V2Zr2TiC5 (R-3m)

This crystal was derived from Hf2Zr2TiC5 (R-3m; itself made from HfC by substitution) by replacing Hf by V.

We optimised the atoms and lattice with plane-wave r2SCAN in VASP, keeping the symmetry. For comparison we relaxed it with PBEsol (VASP) and the machine-learned potential PET-MAD-S 1.6.

Computing times, on virtual CPUs of a shared AMD EPYC server
Method | k-points | One run
r2SCAN (VASP) | 11×11×2 | 4 min on 4 CPUs
PBEsol (VASP) | 11×11×2 | 3.6 min on 2 CPUs
PET-MAD-S 1.6 | n/a | under 1 s on 1 CPU
One run is the wall time to compute the 10-atom cell from scratch, at fixed geometry with those k-points, plus any analysis of its bands, orbitals and charges, which differs between methods.

The formation energy's elemental references include diamond-cubic C. The density of states is a broadened average over interpolated bands, and can be 20% or more from the value at the Fermi level itself.

data_V2Zr2TiC5
_symmetry_space_group_name_H-M 'R-3m'
_symmetry_Int_Tables_number 166
_cell_length_a 3.135
_cell_length_b 3.135
_cell_length_c 38.011
_cell_angle_alpha 90
_cell_angle_beta 90
_cell_angle_gamma 120
loop_
_atom_site_label
_atom_site_fract_x
_atom_site_fract_y
_atom_site_fract_z
C1 0 0 0.4073
C2 0 0 0.1992
C3 0 0 0
Ti1 0 0 0.5
Zr1 0 0 0.2964
V1 0 0 0.1046

Property | Method and value
Formation energy (eV/atom) | r2SCAN gives −0.779, PBEsol gives −0.679, PET-MAD-S 1.6 gives −0.798
Volume per atom (Å³) | r2SCAN gives 10.78, PBEsol gives 10.52, PET-MAD-S 1.6 gives 10.84
Bulk modulus (GPa) | PET-MAD-S 1.6 gives 224
Density of states at E_F (states/eV per atom) | r2SCAN gives 0.38, PBEsol gives 0.39

It has no band gap in r2SCAN, and the states at the Fermi level are mainly V d.

At 0 K, PET-MAD-S 1.6 finds no imaginary vibration in a supercell of 40 atoms.